Relaxed structures: ScRhGa5

In ScRhGa5, one Rh atom in 4 was replaced by Ni, Pd or Au. All runs used one cell of 28 atoms, in which the atoms and the lattice relaxed.

ScRhGa5 (P4/mmm), relaxed in r2SCAN+rVV10:
{"group": "P4/mmm", "cell": {"a": 4.189, "c": 6.621}, "sites": [["Ga", "1c", 0.5, 0.5, 0], ["Ga", "4i", 0, 0.5, 0.2938], ["Rh", "1b", 0, 0, 0.5], ["Sc", "1a", 0, 0, 0]]}

ScRhGa5 (P4/mmm), relaxed in HSE03:
{"group": "P4/mmm", "cell": {"a": 4.218, "c": 6.671}, "sites": [["Ga", "1c", 0.5, 0.5, 0], ["Ga", "4i", 0, 0.5, 0.2953], ["Rh", "1b", 0, 0, 0.5], ["Sc", "1a", 0, 0, 0]]}

ScRhGa5 (P4/mmm), relaxed in HSE06:
{"group": "P4/mmm", "cell": {"a": 4.211, "c": 6.667}, "sites": [["Ga", "1c", 0.5, 0.5, 0], ["Ga", "4i", 0, 0.5, 0.2954], ["Rh", "1b", 0, 0, 0.5], ["Sc", "1a", 0, 0, 0]]}

Ni substituting for Rh in ScRhGa5 (P4/mmm), 1 in 4, relaxed in r2SCAN:
{"group": "I4/mmm", "cell": {"a": 8.376, "c": 13.224}, "sites": [["Ga", "8f", 0.25, 0.25, 0.25], ["Ga", "16n", 0, 0.2453, 0.3995], ["Ga", "16n", 0, 0.25, 0.1036], ["Ni", "2b", 0, 0, 0.5], ["Rh", "2a", 0, 0, 0], ["Rh", "4c", 0, 0.5, 0], ["Sc", "4d", 0, 0.5, 0.25], ["Sc", "4e", 0, 0, 0.2507]]}

Ni substituting for Rh in ScRhGa5 (P4/mmm), 1 in 4, relaxed in PBEsol:
{"group": "I4/mmm", "cell": {"a": 8.334, "c": 13.168}, "sites": [["Ga", "8f", 0.25, 0.25, 0.25], ["Ga", "16n", 0, 0.2453, 0.3989], ["Ga", "16n", 0, 0.2501, 0.1042], ["Ni", "2b", 0, 0, 0.5], ["Rh", "2a", 0, 0, 0], ["Rh", "4c", 0, 0.5, 0], ["Sc", "4d", 0, 0.5, 0.25], ["Sc", "4e", 0, 0, 0.2506]]}

Ni substituting for Rh in ScRhGa5 (P4/mmm), 1 in 4, relaxed in r2SCAN+rVV10:
{"group": "I4/mmm", "cell": {"a": 8.341, "c": 13.188}, "sites": [["Ga", "8f", 0.25, 0.25, 0.25], ["Ga", "16n", 0, 0.2452, 0.3993], ["Ga", "16n", 0, 0.25, 0.1038], ["Ni", "2b", 0, 0, 0.5], ["Rh", "2a", 0, 0, 0], ["Rh", "4c", 0, 0.5, 0], ["Sc", "4d", 0, 0.5, 0.25], ["Sc", "4e", 0, 0, 0.2507]]}

Ni substituting for Rh in ScRhGa5 (P4/mmm), 1 in 4, relaxed in HSE03:
{"group": "I4/mmm", "cell": {"a": 8.399, "c": 13.292}, "sites": [["Ga", "8f", 0.25, 0.25, 0.25], ["Ga", "16n", 0, 0.2457, 0.3996], ["Ga", "16n", 0, 0.25, 0.103], ["Ni", "2b", 0, 0, 0.5], ["Rh", "2a", 0, 0, 0], ["Rh", "4c", 0, 0.5, 0], ["Sc", "4d", 0, 0.5, 0.25], ["Sc", "4e", 0, 0, 0.2508]]}

Ni substituting for Rh in ScRhGa5 (P4/mmm), 1 in 4, relaxed in HSE06:
{"group": "I4/mmm", "cell": {"a": 8.387, "c": 13.278}, "sites": [["Ga", "8f", 0.25, 0.25, 0.25], ["Ga", "16n", 0, 0.2457, 0.3997], ["Ga", "16n", 0, 0.25, 0.103], ["Ni", "2b", 0, 0, 0.5], ["Rh", "2a", 0, 0, 0], ["Rh", "4c", 0, 0.5, 0], ["Sc", "4d", 0, 0.5, 0.25], ["Sc", "4e", 0, 0, 0.2508]]}

Pd substituting for Rh in ScRhGa5 (P4/mmm), 1 in 4, relaxed in r2SCAN:
{"group": "I4/mmm", "cell": {"a": 8.435, "c": 13.267}, "sites": [["Ga", "8f", 0.25, 0.25, 0.25], ["Ga", "16n", 0, 0.2496, 0.103], ["Ga", "16n", 0, 0.2525, 0.3959], ["Pd", "2b", 0, 0, 0.5], ["Rh", "2a", 0, 0, 0], ["Rh", "4c", 0, 0.5, 0], ["Sc", "4d", 0, 0.5, 0.25], ["Sc", "4e", 0, 0, 0.2507]]}

Pd substituting for Rh in ScRhGa5 (P4/mmm), 1 in 4, relaxed in PBEsol:
{"group": "I4/mmm", "cell": {"a": 8.395, "c": 13.202}, "sites": [["Ga", "8f", 0.25, 0.25, 0.25], ["Ga", "16n", 0, 0.2496, 0.1036], ["Ga", "16n", 0, 0.2523, 0.3953], ["Pd", "2b", 0, 0, 0.5], ["Rh", "2a", 0, 0, 0], ["Rh", "4c", 0, 0.5, 0], ["Sc", "4d", 0, 0.5, 0.25], ["Sc", "4e", 0, 0, 0.2506]]}

Pd substituting for Rh in ScRhGa5 (P4/mmm), 1 in 4, relaxed in r2SCAN+rVV10:
{"group": "I4/mmm", "cell": {"a": 8.397, "c": 13.234}, "sites": [["Ga", "8f", 0.25, 0.25, 0.25], ["Ga", "16n", 0, 0.2496, 0.1032], ["Ga", "16n", 0, 0.2524, 0.3957], ["Pd", "2b", 0, 0, 0.5], ["Rh", "2a", 0, 0, 0], ["Rh", "4c", 0, 0.5, 0], ["Sc", "4d", 0, 0.5, 0.25], ["Sc", "4e", 0, 0, 0.2507]]}

Pd substituting for Rh in ScRhGa5 (P4/mmm), 1 in 4, relaxed in HSE03:
{"group": "I4/mmm", "cell": {"a": 8.458, "c": 13.335}, "sites": [["Ga", "8f", 0.25, 0.25, 0.25], ["Ga", "16n", 0, 0.2495, 0.1025], ["Ga", "16n", 0, 0.2527, 0.3963], ["Pd", "2b", 0, 0, 0.5], ["Rh", "2a", 0, 0, 0], ["Rh", "4c", 0, 0.5, 0], ["Sc", "4d", 0, 0.5, 0.25], ["Sc", "4e", 0, 0, 0.2508]]}

Pd substituting for Rh in ScRhGa5 (P4/mmm), 1 in 4, relaxed in HSE06:
{"group": "I4/mmm", "cell": {"a": 8.444, "c": 13.327}, "sites": [["Ga", "8f", 0.25, 0.25, 0.25], ["Ga", "16n", 0, 0.2495, 0.1025], ["Ga", "16n", 0, 0.2527, 0.3964], ["Pd", "2b", 0, 0, 0.5], ["Rh", "2a", 0, 0, 0], ["Rh", "4c", 0, 0.5, 0], ["Sc", "4d", 0, 0.5, 0.25], ["Sc", "4e", 0, 0, 0.2508]]}

Au substituting for Rh in ScRhGa5 (P4/mmm), 1 in 4, relaxed in r2SCAN:
{"group": "I4/mmm", "cell": {"a": 8.487, "c": 13.261}, "sites": [["Au", "2b", 0, 0, 0.5], ["Ga", "8f", 0.25, 0.25, 0.25], ["Ga", "16n", 0, 0.2488, 0.1029], ["Ga", "16n", 0, 0.2574, 0.3938], ["Rh", "2a", 0, 0, 0], ["Rh", "4c", 0, 0.5, 0], ["Sc", "4d", 0, 0.5, 0.25], ["Sc", "4e", 0, 0, 0.2514]]}

Au substituting for Rh in ScRhGa5 (P4/mmm), 1 in 4, relaxed in PBEsol:
{"group": "I4/mmm", "cell": {"a": 8.445, "c": 13.207}, "sites": [["Au", "2b", 0, 0, 0.5], ["Ga", "8f", 0.25, 0.25, 0.25], ["Ga", "16n", 0, 0.2489, 0.1035], ["Ga", "16n", 0, 0.2572, 0.3932], ["Rh", "2a", 0, 0, 0], ["Rh", "4c", 0, 0.5, 0], ["Sc", "4d", 0, 0.5, 0.25], ["Sc", "4e", 0, 0, 0.2513]]}

Au substituting for Rh in ScRhGa5 (P4/mmm), 1 in 4, relaxed in r2SCAN+rVV10:
{"group": "I4/mmm", "cell": {"a": 8.449, "c": 13.226}, "sites": [["Au", "2b", 0, 0, 0.5], ["Ga", "8f", 0.25, 0.25, 0.25], ["Ga", "16n", 0, 0.2489, 0.1031], ["Ga", "16n", 0, 0.2573, 0.3936], ["Rh", "2a", 0, 0, 0], ["Rh", "4c", 0, 0.5, 0], ["Sc", "4d", 0, 0.5, 0.25], ["Sc", "4e", 0, 0, 0.2513]]}

Au substituting for Rh in ScRhGa5 (P4/mmm), 1 in 4, relaxed in HSE03:
{"group": "I4/mmm", "cell": {"a": 8.515, "c": 13.324}, "sites": [["Au", "2b", 0, 0, 0.5], ["Ga", "8f", 0.25, 0.25, 0.25], ["Ga", "16n", 0, 0.2487, 0.1025], ["Ga", "16n", 0, 0.2579, 0.3942], ["Rh", "2a", 0, 0, 0], ["Rh", "4c", 0, 0.5, 0], ["Sc", "4d", 0, 0.5, 0.25], ["Sc", "4e", 0, 0, 0.2517]]}

Au substituting for Rh in ScRhGa5 (P4/mmm), 1 in 4, relaxed in HSE06:
{"group": "I4/mmm", "cell": {"a": 8.501, "c": 13.314}, "sites": [["Au", "2b", 0, 0, 0.5], ["Ga", "8f", 0.25, 0.25, 0.25], ["Ga", "16n", 0, 0.2487, 0.1025], ["Ga", "16n", 0, 0.2578, 0.3943], ["Rh", "2a", 0, 0, 0], ["Rh", "4c", 0, 0.5, 0], ["Sc", "4d", 0, 0.5, 0.25], ["Sc", "4e", 0, 0, 0.2517]]}
